Relaxed structures: Zn2SSe

The amount of Mn in Zn2SSe was varied, by putting it in place of one Zn atom in cells of 32, 16 and 8 atoms. In each cell the atoms and the lattice relaxed.

Mn substituting for Zn in Zn2SSe (P-4m2), 6.25% Mn, spin-polarized, relaxed in PBEsol (GPAW):
{"group": "Fmm2", "cell": {"a": 15.538, "b": 15.576, "c": 11.0}, "sites": [["Mn", "4a", 0, 0, 0.2625], ["S", "8c", 0, 0.1242, 0.8748], ["S", "8c", 0, 0.1284, 0.3772], ["S", "16e", 0.2498, 0.1249, 0.3743], ["Se", "8d", 0.1249, 0, 0.6241], ["Se", "8d", 0.1251, 0, 0.1236], ["Se", "16e", 0.1252, 0.2494, 0.1251], ["Zn", "4a", 0, 0, 0.756], ["Zn", "8b", 0.25, 0.25, 0.2568], ["Zn", "8c", 0, 0.2484, 0.7563], ["Zn", "8d", 0.25, 0, 0.7558], ["Zn", "16e", 0.1253, 0.125, 0.9926], ["Zn", "16e", 0.1256, 0.1257, 0.4941]]}

Mn substituting for Zn in Zn2SSe (P-4m2), 12.5% Mn, spin-polarized, relaxed in PBEsol (GPAW):
16
Lattice="-3.9054 3.8858 -5.5072 -3.9054 -3.8858 -5.5072 -3.9054 -3.8858 5.5072" pbc="T T T"
S -7.81 0 -8.246
Zn -5.858 0 -6.947
Se -9.764 -1.949 -5.501
Se -5.858 -1.942 -5.491
Zn -7.819 -1.951 -4.057
Zn -3.898 -1.951 -4.057
Zn -3.898 1.951 -4.057
S -3.858 0 -2.774
S -7.812 -3.886 -2.739
Mn -5.858 0 -1.524
Zn -5.858 -3.886 -1.438
Zn -1.953 0 -1.433
Se -5.858 -1.937 0.006
Se -1.953 -1.943 0.017
Zn -3.913 -1.935 1.45
S -3.953 -3.886 2.733

Mn substituting for Zn in Zn2SSe (P-4m2), 25% Mn, spin-polarized, relaxed in PBEsol (GPAW):
8
Lattice="-3.9274 -3.8894 0 3.9274 -3.8894 0 0 -3.8894 5.5204" pbc="T T T"
Se -1.964 -5.843 0.023
Se 1.964 -5.825 0.023
Zn 0 -5.834 1.454
Zn 0 -1.945 1.454
S 0.044 -7.779 2.754
S -0.044 -3.889 2.754
Mn -1.964 -7.779 4.017
Zn 1.964 -7.779 4.082
